Relaxed structures: Ga2AlN2P

In Ga2AlN2P, every P atom was replaced by As or Sb. Each began in the structure of Ga2AlN2P, and the atoms and the lattice relaxed within its symmetry.

Ga2AlN2P (P3m1), relaxed in vdW-DF-cx (VASP):
{"group": "P3m1", "cell": {"a": 3.357, "c": 8.495}, "sites": [["Al", "1a", 0, 0, 0.0364], ["Ga", "1b", "1/3", "2/3", 0.6288], ["Ga", "1c", "2/3", "1/3", 0.331], ["N", "1b", "1/3", "2/3", 0.3988], ["N", "1c", "2/3", "1/3", 0.0972], ["P", "1a", 0, 0, 0.7578]]}

Ga2AlN2P (P3m1), relaxed in OFR2 (VASP):
{"group": "P3m1", "cell": {"a": 3.358, "c": 8.458}, "sites": [["Al", "1a", 0, 0, 0.0355], ["Ga", "1b", "1/3", "2/3", 0.6301], ["Ga", "1c", "2/3", "1/3", 0.3313], ["N", "1b", "1/3", "2/3", 0.3992], ["N", "1c", "2/3", "1/3", 0.0969], ["P", "1a", 0, 0, 0.7569]]}

Ga2AlN2P (P3m1), relaxed in HSE06 (our DFT code):
{"group": "P3m1", "cell": {"a": 3.359, "c": 8.46}, "sites": [["Al", "1a", 0, 0, 0.0354], ["Ga", "1b", "1/3", "2/3", 0.63], ["Ga", "1c", "2/3", "1/3", 0.3309], ["N", "1b", "1/3", "2/3", 0.399], ["N", "1c", "2/3", "1/3", 0.0976], ["P", "1a", 0, 0, 0.7572]]}

Ga2AlN2As (P3m1), relaxed in vdW-DF-cx (VASP):
{"group": "P3m1", "cell": {"a": 3.352, "c": 8.824}, "sites": [["Al", "1a", 0, 0, 0.0467], ["As", "1a", 0, 0, 0.7641], ["Ga", "1b", "1/3", "2/3", 0.6142], ["Ga", "1c", "2/3", "1/3", 0.3287], ["N", "1b", "1/3", "2/3", 0.3941], ["N", "1c", "2/3", "1/3", 0.1021]]}

Ga2AlN2As (P3m1), relaxed in OFR2 (VASP):
{"group": "P3m1", "cell": {"a": 3.381, "c": 8.683}, "sites": [["Al", "1a", 0, 0, 0.0441], ["As", "1a", 0, 0, 0.7609], ["Ga", "1b", "1/3", "2/3", 0.6189], ["Ga", "1c", "2/3", "1/3", 0.33], ["N", "1b", "1/3", "2/3", 0.3953], ["N", "1c", "2/3", "1/3", 0.1008]]}

Ga2AlN2As (P3m1), relaxed in HSE06 (our DFT code):
{"group": "P3m1", "cell": {"a": 3.387, "c": 8.672}, "sites": [["Al", "1a", 0, 0, 0.0435], ["As", "1a", 0, 0, 0.7602], ["Ga", "1b", "1/3", "2/3", 0.6195], ["Ga", "1c", "2/3", "1/3", 0.3301], ["N", "1b", "1/3", "2/3", 0.3953], ["N", "1c", "2/3", "1/3", 0.1014]]}

Ga2AlN2Sb (P3m1), unstable to distortion according to a learned potential, relaxed in r2SCAN (our DFT code):
{"group": "P3m1", "cell": {"a": 3.13, "c": 11.656}, "sites": [["Al", "1a", 0, 0, 0.0821], ["Ga", "1b", "1/3", "2/3", 0.5299], ["Ga", "1c", "2/3", "1/3", 0.3025], ["N", "1b", "1/3", "2/3", 0.3576], ["N", "1c", "2/3", "1/3", 0.1324], ["Sb", "1a", 0, 0, 0.8456]]}

Ga2AlN2Sb (P3m1), unstable to distortion according to a learned potential, relaxed in vdW-DF-cx (VASP):
{"group": "P3m1", "cell": {"a": 3.141, "c": 11.162}, "sites": [["Al", "1a", 0, 0, 0.0762], ["Ga", "1b", "1/3", "2/3", 0.5459], ["Ga", "1c", "2/3", "1/3", 0.307], ["N", "1b", "1/3", "2/3", 0.3642], ["N", "1c", "2/3", "1/3", 0.1287], ["Sb", "1a", 0, 0, 0.8281]]}

Ga2AlN2Sb (P3m1), unstable to distortion according to a learned potential, relaxed in OFR2 (VASP):
{"group": "P3m1", "cell": {"a": 3.13, "c": 11.327}, "sites": [["Al", "1a", 0, 0, 0.0778], ["Ga", "1b", "1/3", "2/3", 0.5396], ["Ga", "1c", "2/3", "1/3", 0.3051], ["N", "1b", "1/3", "2/3", 0.3622], ["N", "1c", "2/3", "1/3", 0.1302], ["Sb", "1a", 0, 0, 0.8351]]}

Ga2AlN2Sb (P3m1), unstable to distortion according to a learned potential, relaxed in HSE06 (our DFT code):
{"group": "P3m1", "cell": {"a": 3.135, "c": 11.426}, "sites": [["Al", "1a", 0, 0, 0.0793], ["Ga", "1b", "1/3", "2/3", 0.5363], ["Ga", "1c", "2/3", "1/3", 0.3041], ["N", "1b", "1/3", "2/3", 0.3605], ["N", "1c", "2/3", "1/3", 0.1309], ["Sb", "1a", 0, 0, 0.8389]]}

Ga2AlN2As (P3m1), held on the lattice of Ga2AlN2P, relaxed in vdW-DF-cx (VASP):
{"group": "P3m1", "cell": {"a": 3.357, "c": 8.495}, "sites": [["Al", "1a", 0, 0, 0.0472], ["As", "1a", 0, 0, 0.7635], ["Ga", "1b", "1/3", "2/3", 0.6172], ["Ga", "1c", "2/3", "1/3", 0.3305], ["N", "1b", "1/3", "2/3", 0.3921], ["N", "1c", "2/3", "1/3", 0.0995]]}

Ga2AlN2As (P3m1), held on the lattice of Ga2AlN2P, relaxed in OFR2 (VASP):
{"group": "P3m1", "cell": {"a": 3.358, "c": 8.458}, "sites": [["Al", "1a", 0, 0, 0.0444], ["As", "1a", 0, 0, 0.7616], ["Ga", "1b", "1/3", "2/3", 0.6202], ["Ga", "1c", "2/3", "1/3", 0.331], ["N", "1b", "1/3", "2/3", 0.3936], ["N", "1c", "2/3", "1/3", 0.0992]]}

Ga2AlN2As (P3m1), held on the lattice of Ga2AlN2P, relaxed in HSE06 (our DFT code):
{"group": "P3m1", "cell": {"a": 3.359, "c": 8.46}, "sites": [["Al", "1a", 0, 0, 0.0443], ["As", "1a", 0, 0, 0.7615], ["Ga", "1b", "1/3", "2/3", 0.62], ["Ga", "1c", "2/3", "1/3", 0.3307], ["N", "1b", "1/3", "2/3", 0.3935], ["N", "1c", "2/3", "1/3", 0.1]]}
